CoNi2Al2 (Imm2)

The starting structure is that of Al (Fm-3m), with 1/5 of the Al replaced by Co and 2/5 of the Al replaced by Ni in one ordered arrangement.

Method
PBE: plane-wave DFT (VASP), gave the structure
SevenNet-0: machine-learned potential, relaxed for itself

Computing times, on virtual CPUs of a shared server
Method | k-points | One run
PBE (VASP) | 15×15×15 | 2.5 min on 2 CPUs
SevenNet-0 | n/a | under 1 s on 1 CPU
One run is the wall time to compute the 5-atom cell from scratch, at fixed geometry with those k-points, plus any analysis of its bands, orbitals and charges, which differs between methods.

The density of states is a broadened average over interpolated bands, and can be 20% or more from the value at the Fermi level itself. The properties listed below are for a state with no moment on Co or Ni.

Structure
The crystal is orthorhombic, Imm2 (No. 44), with a = 2.679 Å, b = 3.522 Å, c = 12.776 Å. Its sites are Al 2a (0, 0, 0.0138), 2a (0, 0, 0.3882); Co 2a (0, 0, 0.5959); Ni 2a (0, 0, 0.1998), 2a (0, 0, 0.8023).

Properties
Property | Method and value
Formation energy (eV/atom) | PBE gives −0.262, SevenNet-0 gives −0.319
Volume per atom (Å³) | PBE gives 12.06, SevenNet-0 gives 12.22
Bulk modulus (GPa) | SevenNet-0 gives 179
Density of states at E_F (states/eV per atom) | PBE gives 0.95

It has no band gap in PBE, and the states at the Fermi level are mainly Ni d and Co d.

Stability
At 0 K, SevenNet-0 finds it unstable, with imaginary vibration in a supercell of 20 atoms (down to 44i cm⁻¹).